Orthorhombic Zr2V2CuAg3Ga8 from first principles

This crystal was derived from ZrVCu2Ge4 (P4mm) by replacing Ge by Ga, then replacing 75% of the Cu by Ag in an ordered pattern.

The geometry is from r2SCAN (500 eV cutoff) under symmetry constraints. Values from the hybrid HSE06 and PBEsol follow a separate relaxation.

Computing times, on virtual CPUs of a shared AMD EPYC server
Method | k-points | One run
r2SCAN | 6×6×6 | 2.2 min on 6 CPUs
PBEsol | 6×6×6 | 2.1 min on 4 CPUs
r2SCAN+D3(BJ)-ATM | 6×6×6 | 3.3 min on 2 CPUs
HSE06 | 6×6×6 | 3.9 min on 16 CPUs
One run is the wall time to compute the 16-atom cell from scratch, at fixed geometry with those k-points, plus any analysis of its bands, orbitals and charges, which differs between methods.

r2SCAN tends to overstate a metal's moments. HSE06 tends to make a metal's bands too wide and its moments too large, so a GGA is often nearer to measurement. The density of states is a broadened average over interpolated bands, and can be 20% or more from the value at the Fermi level itself. The spins were started parallel, and another order may lie lower.

data_Zr2V2CuAg3Ga8
_symmetry_space_group_name_H-M 'Fmm2'
_symmetry_Int_Tables_number 42
_cell_length_a 7.678
_cell_length_b 7.709
_cell_length_c 17.88
_cell_angle_alpha 90
_cell_angle_beta 90
_cell_angle_gamma 90
loop_
_atom_site_label
_atom_site_fract_x
_atom_site_fract_y
_atom_site_fract_z
V1 0.2477 0 0.4881
Cu1 0 0 0.6113
Ag1 0 0 0.1101
Ag2 0.25 0.25 0.1107
Ga1 0 0.2456 0.4993
Ga2 0.2544 0 0.2203
Ga3 0 0 0.3725
Ga4 0 0 0.8735
Ga5 0.25 0.25 0.3732
Zr1 0 0.2488 0.2477

At 0 K, the machine-learned potential MACE-MPA-0 finds no imaginary vibration in a supercell of 64 atoms. Its r2SCAN energy of mixing from ZrVCu2Ga4 and ZrVAg2Ga4 in the P4mm structure is +15 meV/atom.

Method | Formation energy (eV/atom) | Spin moment per atom (μB) | Volume per atom (Å³) | Density of states within 0.4 eV of E_F (states/eV per atom)
r2SCAN | −0.149 | 0.24 | 16.54 | 0.55
HSE06 | n/a | 0.33 | n/a | 0.41
PBEsol | −0.164 | 0.06 | 15.93 | 0.64

It has no band gap in r2SCAN, and the states at the Fermi level are mainly V d, Zr d and Ga p. It has none in HSE06 either.